Computed properties of Zn2Si2AsP2Sb (P1)

Zn2Si2AsP2Sb was derived from Zn2Sn2As3Sb (C2) by replacing 66.7% of the As by P in an ordered pattern, then replacing Sn by Si.

We optimised the atoms and lattice with plane-wave r2SCAN in VASP. We then ran the hybrid HSE06 (VASP) on the result. For comparison we relaxed it with PBEsol (VASP).

Computing times, on virtual CPUs of a shared Intel Xeon server
Method | k-points | One run
r2SCAN (VASP) | 7×7×6 | not given
r2SCAN (GPAW) | 7×7×6 | 18 min on 8 CPUs
PBEsol (VASP) | 7×7×6 | not given
HSE06 (VASP) | 6×6×6 | not given
One run is the wall time to compute the 8-atom cell from scratch, at fixed geometry with those k-points, plus any analysis of its bands, orbitals and charges, which differs between methods. HSE06 (VASP) takes its exact exchange from every second k-point along each axis.

Spin-orbit coupling is left out of the properties listed below, though the crystal holds Sb. The formation energy's elemental references include orthorhombic P.

The crystal is triclinic (P1). Its primitive cell in extended XYZ format, in Å:
8
Lattice="0.0149 -5.5966 0.0066 -2.4646 0.0008 5.0562 -6.0811 -2.7815 0.0561" pbc="T T T"
Zn -6.587 -2.79 4.344
Zn -1.904 -5.488 0.695
P -7.307 -6.979 2.602
P -4.838 -4.283 3.737
As -3.692 -1.482 1.366
Si -5.495 -5.723 2.085
Si -3.069 -2.999 3.104
Sb -0.003 -1.505 0.012

Property | r2SCAN | HSE06 | PBEsol
Band gap (eV) | 1.10 | 1.50 | 0.73
Formation energy (eV/atom) | −0.239 | n/a | −0.155
Volume per atom (Å³) | 21.45 | n/a | 21.26
Harmonic-mean electron mass (m_e) | 0.259 | n/a | n/a
Harmonic-mean hole mass (m_e) | 0.21 | n/a | n/a

In r2SCAN the gap is direct.

At 0 K, the machine-learned potential PET-MAD-S 1.6 finds no imaginary vibration in a supercell of 64 atoms.